Relaxed structures: SnSi3C4

The amount of N in SnSi3C4 was varied, by putting it in place of one C atom (site 3 of 4) in cells of 32 and 8 atoms. In each cell the atoms and the lattice relaxed.

N substituting for C (site 3 of 4) in SnSi3C4 (P3m1), 6.25% N, spin-polarized, relaxed in PBEsol (GPAW):
{"group": "P3m1", "cell": {"a": 6.403, "c": 10.487}, "sites": [["C", "1a", 0, 0, 0.0233], ["C", "1b", "1/3", "2/3", 0.7293], ["C", "1c", "2/3", "1/3", 0.2573], ["C", "3d", 0.1658, 0.3317, 0.2577], ["C", "3d", 0.3319, 0.1659, 0.7276], ["C", "3d", 0.5001, 0.0002, 0.0236], ["C", "3d", 0.5002, 0.0005, 0.4948], ["N", "1a", 0, 0, 0.4955], ["Si", "1a", 0, 0, 0.1989], ["Si", "1a", 0, 0, 0.6744], ["Si", "1c", "2/3", "1/3", 0.4378], ["Si", "3d", 0.0002, 0.5001, 0.6743], ["Si", "3d", 0.1709, 0.3417, 0.4368], ["Si", "3d", 0.5006, 0.0011, 0.1998], ["Sn", "1b", "1/3", "2/3", 0.9374], ["Sn", "3d", 0.3331, 0.1665, 0.9368]]}

N substituting for C (site 3 of 4) in SnSi3C4 (P3m1), 25% N, relaxed in PBEsol (GPAW):
8
Lattice="3.2277 0 0 -1.6139 2.7953 0 0 0 10.2648" pbc="T T T"
C 0 1.864 0.238
Si 0 1.864 2.085
C 1.614 0.932 2.695
Si 1.614 0.932 4.56
N 0 1.864 5.053
Si 0 1.864 6.882
C 0 0 7.397
Sn 0 0 9.604
